Relaxed structures: Ba2HfZrO6

In Ba2HfZrO6, every Hf atom was replaced by Ti, Nb or Sn. Each began in the structure of Ba2HfZrO6, and the atoms and the lattice relaxed within its symmetry.

Ba2TiZrO6 (P4/mmm), held on the lattice of Ba2HfZrO6, relaxed in PBEsol (VASP):
{"group": "P4/mmm", "cell": {"a": 4.172, "c": 8.347}, "sites": [["Ba", "2g", 0, 0, 0.238], ["O", "2e", 0, 0.5, 0.5], ["O", "2f", 0, 0.5, 0], ["O", "2h", 0.5, 0.5, 0.2376], ["Ti", "1c", 0.5, 0.5, 0], ["Zr", "1d", 0.5, 0.5, 0.5]]}
